Relaxed structures: HfTiN

Films of HfTiN with (010) faces were cut to different thicknesses. Each has the bulk's composition, and bare surfaces. Indices refer to the conventional cell of the ordered crystal (Cmmm). The in-plane lattice was held at the bulk's, and all atoms relaxed.

The (010) surface of HfTiN (Cmmm), 15.0 Å film, relaxed in PBEsol (Quantum ESPRESSO):
24
Lattice="6.9482 0 0 0 3.1218 0 0 0 27.3255" pbc="T T F"
Hf 3.474 1.561 6.628
Ti 1.356 0 8.026
Ti 5.592 0 8.026
N 0 1.561 7.96
N 3.474 0 8.091
Hf 3.474 1.561 9.608
Hf 0 1.561 10.22
N 0 0 11.776
Ti 2.095 0 11.805
Ti 4.853 0 11.805
N 3.474 1.561 11.796
Hf 0 1.561 13.337
Hf 3.474 1.561 13.988
Ti 1.379 0 15.521
N 3.474 0 15.55
Ti 5.569 0 15.521
N 0 1.561 15.529
Hf 3.474 1.561 17.106
Hf 0 1.561 17.718
N 0 0 19.235
Ti 2.118 0 19.3
Ti 4.83 0 19.3
N 3.474 1.561 19.366
Hf 0 1.561 20.698
